Be2Zn3CdSe2Te4 (C2)

Be2Zn3CdSe2Te4 was built from MgZn2SeTe2 (Imm2; itself made from ZnTe by substitution) by replacing 25% of the Zn by Cd in an ordered pattern, then replacing Mg by Be.

r2SCAN: meta-GGA DFT (our DFT code), gave the structure
HSE06: hybrid DFT (our DFT code), at the r2SCAN geometry
PBEsol: plane-wave DFT (our DFT code), relaxed for itself

Computing times, on virtual CPUs of a shared AMD EPYC server
Method | k-points | One run
r2SCAN (our DFT code) | 4×4×4 | 2 min on 1 CPU
PBEsol (our DFT code) | 4×4×4 | 83 s on 1 CPU
SCAN (VASP) | 4×4×4 | not given
HSE06 (our DFT code) | 2×2×2 | 55 s on 1 CPU
DD-r2SCANH (VASP) | 2×2×2 | not given
One run is the wall time to compute the 12-atom cell from scratch, at fixed geometry with those k-points, plus any analysis of its bands, orbitals and charges, which differs between methods. One run of DD-r2SCANH (VASP) leaves out the run for its permittivity.

Spin-orbit coupling is left out of the properties listed below, though the crystal holds Te.

The crystal is monoclinic (C2). Its primitive cell in fractional coordinates:
a, b, c = 5.867, 5.867, 9.367 Å; α, β, γ = 108.25°, 89.91°, 90.3°
Be 0 0.1566 0.3132
Be 0.5 0.657 0.314
Cd 0.5 0.3306 0.6613
Zn 0 0.828 0.6559
Zn 0 0.5154 0.0308
Zn 0.5 0.0139 0.0277
Se 0.7459 0.8421 0.1843
Se 0.2541 0.3422 0.1843
Te 0.759 0.4902 0.4639
Te 0.241 0.9736 0.4639
Te 0.7632 0.1636 0.8504
Te 0.2368 0.6868 0.8504

Be has 2 Se at 2.35 to 2.38 and 2 Te at 2.47 Å; Cd has 4 Te at 2.76 to 2.77 Å.

Property | r2SCAN | HSE06 | PBEsol
Band gap (eV) | 1.78 | 2.20 | 1.26
Formation energy (eV/atom) | −0.579 | n/a | −0.430
Volume per atom (Å³) | 25.52 | n/a | 24.89
Mean static permittivity | 10.3 | n/a | n/a
Bulk modulus (GPa) | n/a | n/a | 56
Harmonic-mean electron mass (m_e) | 0.162 | n/a | 0.131

In r2SCAN the gap is direct; the valence edge is mainly Te p. VdW-DF2 in the program VASP disagrees on the volume per atom, giving 28.21 Å³.

At 0 K, r2SCAN finds no imaginary vibration at the zone centre.